Relaxed structures: CePt4In

In CePt4In, a fraction x of the Ce atoms was replaced by La. Every composition used one cell of 24 atoms with 4 of these sites, and the atoms and the lattice relaxed.

CePt4In (F-43m), relaxed in r2SCAN+rVV10 (our DFT code):
{"group": "F-43m", "cell": {"a": 7.589}, "sites": [["Ce", "4a", 0, 0, 0], ["In", "4d", 0.25, 0.25, 0.75], ["Pt", "16e", 0.1244, 0.1244, 0.3756]]}

LaCe3Pt16In4 (P-43m), relaxed in PBEsol (VASP):
{"group": "P-43m", "cell": {"a": 7.583}, "sites": [["Ce", "3c", 0, 0.5, 0.5], ["In", "4e", 0.2518, 0.2518, 0.7482], ["La", "1a", 0, 0, 0], ["Pt", "4e", 0.3758, 0.3758, 0.3758], ["Pt", "12i", 0.126, 0.126, 0.3783]]}

LaCe3Pt16In4 (P-43m), relaxed in r2SCAN+rVV10 (our DFT code):
{"group": "P-43m", "cell": {"a": 7.609}, "sites": [["Ce", "3c", 0, 0.5, 0.5], ["In", "4e", 0.252, 0.252, 0.748], ["La", "1a", 0, 0, 0], ["Pt", "4e", 0.3759, 0.3759, 0.3759], ["Pt", "12i", 0.126, 0.126, 0.3785]]}

LaCePt8In2 (P-4m2), relaxed in r2SCAN (our DFT code):
{"group": "P-4m2", "cell": {"a": 5.419, "c": 7.657}, "sites": [["Ce", "1c", 0.5, 0.5, 0.5], ["In", "2g", 0, 0.5, 0.7454], ["La", "1a", 0, 0, 0], ["Pt", "4j", 0, 0.2513, 0.3787], ["Pt", "4k", 0.2541, 0.5, 0.1276]]}

LaCePt8In2 (P-4m2), relaxed in PBEsol (VASP):
{"group": "P-4m2", "cell": {"a": 5.375, "c": 7.597}, "sites": [["Ce", "1c", 0.5, 0.5, 0.5], ["In", "2g", 0, 0.5, 0.7463], ["La", "1a", 0, 0, 0], ["Pt", "4j", 0, 0.2513, 0.3785], ["Pt", "4k", 0.2537, 0.5, 0.1275]]}

LaCePt8In2 (P-4m2), relaxed in r2SCAN+rVV10 (our DFT code):
{"group": "P-4m2", "cell": {"a": 5.395, "c": 7.624}, "sites": [["Ce", "1c", 0.5, 0.5, 0.5], ["In", "2g", 0, 0.5, 0.7458], ["La", "1a", 0, 0, 0], ["Pt", "4j", 0, 0.2513, 0.3787], ["Pt", "4k", 0.254, 0.5, 0.1276]]}

La3CePt16In4 (P-43m), relaxed in PBEsol (VASP):
{"group": "P-43m", "cell": {"a": 7.618}, "sites": [["Ce", "1b", 0.5, 0.5, 0.5], ["In", "4e", 0.252, 0.252, 0.252], ["La", "3d", 0, 0, 0.5], ["Pt", "4e", 0.1246, 0.1246, 0.8754], ["Pt", "12i", 0.1272, 0.3771, 0.6229]]}

La3CePt16In4 (P-43m), relaxed in r2SCAN+rVV10 (our DFT code):
{"group": "P-43m", "cell": {"a": 7.647}, "sites": [["Ce", "1b", 0.5, 0.5, 0.5], ["In", "4e", 0.2522, 0.2522, 0.2522], ["La", "3d", 0, 0, 0.5], ["Pt", "4e", 0.1245, 0.1245, 0.8755], ["Pt", "12i", 0.1272, 0.3772, 0.6228]]}

LaPt4In (F-43m), relaxed in r2SCAN (our DFT code):
{"group": "F-43m", "cell": {"a": 7.698}, "sites": [["In", "4d", 0.25, 0.25, 0.75], ["La", "4a", 0, 0, 0], ["Pt", "16e", 0.1242, 0.1242, 0.3758]]}

LaPt4In (F-43m), relaxed in r2SCAN+rVV10 (our DFT code):
{"group": "F-43m", "cell": {"a": 7.665}, "sites": [["In", "4d", 0.25, 0.25, 0.75], ["La", "4a", 0, 0, 0], ["Pt", "16e", 0.1242, 0.1242, 0.3758]]}
